Orthorhombic GdMoC3 from first principles

The starting structure is that of DyMoB3 (P21/m), with Dy replaced by Gd, and B replaced by C.

VASP relaxed the atoms and the lattice in PBE+U, with PBE PAW potentials (C, Mo_pv, Gd), a 520 eV cutoff, Gaussian smearing of 0.1 eV, U = 6 eV on Gd f and 8×5×2 k-points along the computed cell's own vectors. The spins are collinear and spin–orbit coupling is left out, so no moment has an orbital part. An atom's moment is the part within a sphere round it, so the atoms' moments needn't add up to the cell's. In a test, a search of spin orders like the one below ended with antiparallel spins for three in four known antiferromagnets, and with parallel ones for seven in eight ferromagnets.

Computing times, on virtual CPUs of a shared Intel Xeon server
Method | k-points | Work | Runs | Total CPU time
PBE+U (VASP) | 8×5×2 | 1 cell of 20 atoms, relaxed | 9 | 29 h
A total includes any relaxation, mostly from another method's geometry, and further runs for band edges, spin states, other properties or references, whose cells and meshes can differ.

The atoms moved far, or the cell changed much in shape, as it relaxed. So its bonds may not be those of the starting structure. The PBE+U formation energy is against the pure elements, each relaxed by the same method, and has no fitted corrections. In a test on known compounds, such values lay typically 0.05 eV per atom from measured enthalpies, and over 0.18 in one case of ten.

Property | Method and value
Net spin moment of the 20-atom cell | PBE+U gives 0.00 μB
Formation energy | PBE+U gives 0.228 eV/atom
Volume | PBE+U gives 12.60 Å³ per atom

In PBE+U the state given has antiparallel spins that cancel, and no gap or one of under 0.1 eV. Its spins started with sizes of 7 μB on Gd. The cell was doubled to hold this order. The crystal was first relaxed from a start with parallel spins, and two other patterns of signs were then tried at that geometry. The lower lay 1 meV per atom of Gd below the first state, so it was relaxed in its turn and is the one given. The first had parallel spins, with a net moment of 28.20 μB for this cell. So small a difference leaves the true order open. The relaxation kept the symmetry of the atoms and their starting spins. Any distortions of under 0.02 Å were then averaged out. The crystal started in the space group P21/m and ended in Pmmn. That change may belong to this one state at 0 K, and need not be seen in a sample.

As the formation energy is positive, the crystal is unstable against its elements in this method.

The crystal is orthorhombic (Pmmn). Its 20-atom cell in POSCAR format:
GdMoC3
1.0
0 -3.3303 0
-5.411 0 -0.5743
1.4672 0 -13.8245
C Mo Gd
12 4 4
Direct
0.25 0.75 0.6746
0.75 0.25 0.8254
0.25 0.8693 0.947
0.75 0.1307 0.553
0.25 0.6307 0.947
0.75 0.3693 0.553
0.25 0.75 0.1746
0.75 0.25 0.3254
0.25 0.8693 0.447
0.75 0.1307 0.053
0.25 0.6307 0.447
0.75 0.3693 0.053
0.25 0.25 0.9184
0.75 0.75 0.5816
0.25 0.25 0.4184
0.75 0.75 0.0816
0.25 0.25 0.6903
0.75 0.75 0.8097
0.25 0.25 0.1903
0.75 0.75 0.3097

Spin moments in μB, in the same order of atoms:
PBE+U: −0.03 −0.03 −0.01 −0.01 −0.01 −0.01 0.03 0.03 0.01 0.01 0.01 0.01 −0.01 −0.01 0.01 0.01 6.88 6.88 −6.88 −6.88